Relaxed structures: CaCu4Zn2

The outermost plane of Cu on both faces of a (101) film of CaCu4Zn2 was replaced by Mn, Ag or Au. The film has 14 atoms in its cell. They relaxed, at the in-plane lattice that an earlier step gave it.

A (101) film of CaCu4Zn2, about 8 Å thick (on the ordered crystal's own axes), relaxed in PBEsol:
14
Lattice="5.138 0.0001 0 -1.1868 4.9991 0 0 0 19.3194" pbc="T T F"
Cu 0.253 1.301 6.67
Zn 0.289 3.833 6.741
Cu 2.744 4.453 6.67
Ca 2.737 1.898 7.65
Zn -0.945 4.808 8.724
Cu 0.051 2.45 8.945
Cu 1.579 4.383 8.945
Cu 1.576 1.245 10.374
Cu 3.104 3.178 10.374
Zn 4.1 0.821 10.595
Ca 0.418 3.731 11.669
Cu 0.411 1.176 12.649
Zn 2.866 1.796 12.579
Cu 2.902 4.328 12.649

A (101) film of CaCu4Zn2, about 8 Å thick (on the ordered crystal's own axes), relaxed in r2SCAN:
14
Lattice="5.138 0.0001 0 -1.1868 4.9991 0 0 0 19.3194" pbc="T T F"
Cu 0.251 1.302 6.631
Cu 2.742 4.454 6.631
Zn 0.286 3.835 6.719
Ca 2.735 1.899 7.622
Zn -0.949 4.811 8.708
Cu 0.052 2.447 8.939
Cu 1.583 4.384 8.939
Cu 1.573 1.245 10.381
Cu 3.104 3.181 10.381
Zn 4.105 0.817 10.611
Ca 0.42 3.729 11.698
Zn 2.869 1.793 12.601
Cu 0.413 1.174 12.689
Cu 2.905 4.326 12.689

A (101) film of CaCu4Zn2, about 8 Å thick (on the ordered crystal's own axes), with Mn for the outermost Cu, spin-polarized, relaxed in PBEsol:
14
Lattice="5.138 0.0001 0 -1.1868 4.9991 0 0 0 18.9803" pbc="T T F"
Mn 0.332 1.324 6.24
Mn 2.74 4.371 6.24
Zn 0.222 3.886 6.529
Ca 2.795 1.852 7.603
Zn -0.987 4.841 8.503
Cu 0.089 2.439 8.716
Cu 1.599 4.349 8.716
Cu 1.557 1.279 10.264
Cu 3.067 3.189 10.264
Zn 4.142 0.787 10.477
Ca 0.361 3.776 11.377
Zn 2.934 1.742 12.452
Mn 0.416 1.258 12.74
Mn 2.824 4.304 12.74

A (101) film of CaCu4Zn2, about 8 Å thick (on the ordered crystal's own axes), with Mn for the outermost Cu, spin-polarized, relaxed in r2SCAN:
14
Lattice="5.138 0.0001 0 -1.1868 4.9991 0 0 0 18.9803" pbc="T T F"
Mn 0.352 1.399 5.947
Mn 2.672 4.333 5.947
Zn 0.19 3.911 6.509
Ca 2.802 1.847 7.575
Zn -1.006 4.856 8.479
Cu 0.084 2.454 8.724
Cu 1.583 4.351 8.724
Cu 1.573 1.277 10.256
Cu 3.072 3.174 10.256
Zn 4.161 0.772 10.501
Ca 0.354 3.781 11.405
Zn 2.966 1.717 12.471
Mn 0.484 1.295 13.033
Mn 2.803 4.23 13.033

A (101) film of CaCu4Zn2, about 8 Å thick (on the ordered crystal's own axes), with Ag for the outermost Cu, relaxed in PBEsol:
14
Lattice="5.138 0.0001 0 -1.1868 4.9991 0 0 0 18.9803" pbc="T T F"
Ag 0.357 1.413 6.115
Ag 2.659 4.325 6.115
Zn 0.176 3.922 6.508
Ca 2.792 1.854 7.556
Zn -0.961 4.821 8.545
Cu 0.073 2.466 8.78
Cu 1.568 4.359 8.78
Cu 1.587 1.27 10.2
Cu 3.083 3.162 10.2
Zn 4.116 0.808 10.435
Ca 0.363 3.774 11.424
Zn 2.979 1.706 12.472
Ag 0.497 1.303 12.865
Ag 2.798 4.215 12.865

A (101) film of CaCu4Zn2, about 8 Å thick (on the ordered crystal's own axes), with Ag for the outermost Cu, relaxed in r2SCAN:
14
Lattice="5.138 0.0001 0 -1.1868 4.9991 0 0 0 18.9803" pbc="T T F"
Ag 0.365 1.42 5.987
Ag 2.654 4.317 5.987
Zn 0.179 3.919 6.496
Ca 2.791 1.855 7.5
Zn -0.963 4.822 8.537
Cu 0.072 2.469 8.784
Cu 1.566 4.359 8.784
Cu 1.589 1.27 10.197
Cu 3.083 3.16 10.197
Zn 4.118 0.806 10.443
Ca 0.364 3.773 11.48
Zn 2.976 1.709 12.484
Ag 0.501 1.312 12.994
Ag 2.791 4.209 12.994

A (101) film of CaCu4Zn2, about 8 Å thick (on the ordered crystal's own axes), with Au for the outermost Cu, relaxed in PBEsol:
14
Lattice="5.138 0.0001 0 -1.1868 4.9991 0 0 0 18.9803" pbc="T T F"
Au 0.278 1.487 6.223
Au 2.568 4.385 6.223
Zn 0.083 3.996 6.346
Ca 2.754 1.884 7.496
Zn -0.942 4.805 8.562
Cu 0.056 2.474 8.802
Cu 1.557 4.373 8.802
Cu 1.598 1.255 10.178
Cu 3.099 3.154 10.178
Zn 4.097 0.823 10.418
Ca 0.401 3.744 11.484
Zn 3.073 1.632 12.634
Au 0.587 1.243 12.757
Au 2.878 4.141 12.757

A (101) film of CaCu4Zn2, about 8 Å thick (on the ordered crystal's own axes), with Au for the outermost Cu, relaxed in r2SCAN:
14
Lattice="5.138 0.0001 0 -1.1868 4.9991 0 0 0 18.9803" pbc="T T F"
Au 0.265 1.508 6.152
Au 2.545 4.393 6.152
Zn 0.061 4.013 6.306
Ca 2.746 1.891 7.454
Zn -0.939 4.804 8.559
Cu 0.056 2.475 8.805
Cu 1.557 4.373 8.805
Cu 1.599 1.255 10.175
Cu 3.099 3.154 10.175
Zn 4.095 0.825 10.421
Ca 0.41 3.737 11.526
Zn 3.095 1.615 12.675
Au 0.61 1.235 12.828
Au 2.89 4.12 12.828
